Relaxed structures: Ti3TaN

In Ti3TaN, one N atom in 8 was replaced by C or S. All runs used one cell of 40 atoms, in which the atoms and the lattice relaxed.

C substituting for N in Ti3TaN (Pm-3m), 1 in 8, relaxed in r2SCAN:
{"group": "Pm-3m", "cell": {"a": 8.338}, "sites": [["C", "1a", 0, 0, 0], ["N", "1b", 0.5, 0.5, 0.5], ["N", "3c", 0, 0.5, 0.5], ["N", "3d", 0, 0, 0.5], ["Ta", "8g", 0.2505, 0.2505, 0.2505], ["Ti", "6e", 0, 0, 0.2523], ["Ti", "6f", 0.2503, 0.5, 0.5], ["Ti", "12h", 0, 0.2502, 0.5]]}

C substituting for N in Ti3TaN (Pm-3m), 1 in 8, relaxed in PBEsol:
{"group": "Pm-3m", "cell": {"a": 8.27}, "sites": [["C", "1a", 0, 0, 0], ["N", "1b", 0.5, 0.5, 0.5], ["N", "3c", 0, 0.5, 0.5], ["N", "3d", 0, 0, 0.5], ["Ta", "8g", 0.2505, 0.2505, 0.2505], ["Ti", "6e", 0, 0, 0.2523], ["Ti", "6f", 0.2502, 0.5, 0.5], ["Ti", "12h", 0, 0.2502, 0.5]]}

C substituting for N in Ti3TaN (Pm-3m), 1 in 8, relaxed in r2SCAN+SOC:
{"group": "Pm-3m", "cell": {"a": 8.336}, "sites": [["C", "1a", 0, 0, 0], ["N", "1b", 0.5, 0.5, 0.5], ["N", "3c", 0, 0.5, 0.5], ["N", "3d", 0, 0, 0.5], ["Ta", "8g", 0.2505, 0.2505, 0.2505], ["Ti", "6e", 0, 0, 0.2522], ["Ti", "6f", 0.2503, 0.5, 0.5], ["Ti", "12h", 0, 0.2502, 0.5]]}

C substituting for N in Ti3TaN (Pm-3m), 1 in 8, relaxed in HSE06:
{"group": "Pm-3m", "cell": {"a": 8.316}, "sites": [["C", "1a", 0, 0, 0], ["N", "1b", 0.5, 0.5, 0.5], ["N", "3c", 0, 0.5, 0.5], ["N", "3d", 0, 0, 0.5], ["Ta", "8g", 0.2505, 0.2505, 0.2505], ["Ti", "6e", 0, 0, 0.2522], ["Ti", "6f", 0.2503, 0.5, 0.5], ["Ti", "12h", 0, 0.2502, 0.5]]}

S substituting for N in Ti3TaN (Pm-3m), 1 in 8, relaxed in r2SCAN:
{"group": "Pm-3m", "cell": {"a": 8.403}, "sites": [["N", "1b", 0.5, 0.5, 0.5], ["N", "3c", 0, 0.5, 0.5], ["N", "3d", 0, 0, 0.5], ["S", "1a", 0, 0, 0], ["Ta", "8g", 0.2501, 0.2501, 0.2501], ["Ti", "6e", 0, 0, 0.2674], ["Ti", "6f", 0.2511, 0.5, 0.5], ["Ti", "12h", 0, 0.2523, 0.5]]}

S substituting for N in Ti3TaN (Pm-3m), 1 in 8, relaxed in PBEsol:
{"group": "Pm-3m", "cell": {"a": 8.332}, "sites": [["N", "1b", 0.5, 0.5, 0.5], ["N", "3c", 0, 0.5, 0.5], ["N", "3d", 0, 0, 0.5], ["S", "1a", 0, 0, 0], ["Ta", "8g", 0.2502, 0.2502, 0.2502], ["Ti", "6e", 0, 0, 0.2672], ["Ti", "6f", 0.2511, 0.5, 0.5], ["Ti", "12h", 0, 0.2523, 0.5]]}

S substituting for N in Ti3TaN (Pm-3m), 1 in 8, relaxed in r2SCAN+SOC:
{"group": "Pm-3m", "cell": {"a": 8.4}, "sites": [["N", "1b", 0.5, 0.5, 0.5], ["N", "3c", 0, 0.5, 0.5], ["N", "3d", 0, 0, 0.5], ["S", "1a", 0, 0, 0], ["Ta", "8g", 0.2501, 0.2501, 0.2501], ["Ti", "6e", 0, 0, 0.2674], ["Ti", "6f", 0.2511, 0.5, 0.5], ["Ti", "12h", 0, 0.2523, 0.5]]}

S substituting for N in Ti3TaN (Pm-3m), 1 in 8, relaxed in HSE06:
{"group": "Pm-3m", "cell": {"a": 8.376}, "sites": [["N", "1b", 0.5, 0.5, 0.5], ["N", "3c", 0, 0.5, 0.5], ["N", "3d", 0, 0, 0.5], ["S", "1a", 0, 0, 0], ["Ta", "8g", 0.2499, 0.2499, 0.2499], ["Ti", "6e", 0, 0, 0.2675], ["Ti", "6f", 0.251, 0.5, 0.5], ["Ti", "12h", 0, 0.2523, 0.5]]}
